Crystal record: HfMoTi2O8 (P2)

HfMoTi2O8 was built from HfZrTi2O8 (P2; itself made from TiO2 by substitution) by replacing Zr by Mo.

How was it computed?
The DFT code relaxed the cell in PBE, with the DFT code's soft PAW datasets, plane waves to 420 eV, Gaussian smearing of 0.1 eV. A copy was also relaxed with the machine-learned potential PET-OMat-S.

Computing times, on virtual CPUs of a shared Intel Xeon (Granite Rapids) server
Method | k-points | One run
PBE | 7×6×7 | 92 s on 12 CPUs
PET-OMat-S | n/a | under 1 s on 1 CPU
One run is the wall time to compute the 12-atom cell from scratch, at fixed geometry with those k-points, plus any analysis of its bands, orbitals and charges, which differs between methods.

The density of states is a broadened average over interpolated bands, and can be 20% or more from the value at the Fermi level itself. PBE often misses the gap of magnetic compounds like this one. Bulk HfMoTi2O8 was computed with parallel spins. At its relaxed geometry under PBE, the lower of two antiparallel starts ends about 20 meV per magnetic atom higher, and no other order was tried.

Where are the atoms?
The crystal is monoclinic (P2). Its primitive cell in extended XYZ format, in Å:
12
Lattice="5.4966 0 -0.0147 0 -5.5033 0 -2.7345 0 -5.0014" pbc="T T T"
O 1.381 -4.129 -0.429
O 2.72 -5.445 -2.967
O 1.381 -4.129 -4.587
O 0.042 -5.445 -2.049
O 4.119 -1.396 -0.386
O 0.048 -2.792 -3
O -1.357 -1.396 -4.63
O 2.714 -2.792 -2.016
Ti 1.381 -4.111 -2.508
Ti 2.748 -2.773 -0.007
Mo 0 -5.476 0
Hf -1.367 -1.391 -2.501

What does the calculation predict?
Property | PBE | PET-OMat-S
Formation energy (eV/atom) | −2.777 | n/a
Spin moment per atom (μB) | 0.15 | n/a
Volume per atom (Å³) | 12.63 | 12.76
Bulk modulus (GPa) | n/a | 176
Density of states within 0.4 eV of E_F (states/eV per atom) | 0.32 | n/a

It has no band gap in PBE, and the states at the Fermi level are mainly Mo d, Ti d and O p.

What is known of its stability?
At 0 K, PET-OMat-S finds no imaginary vibration at the zone centre.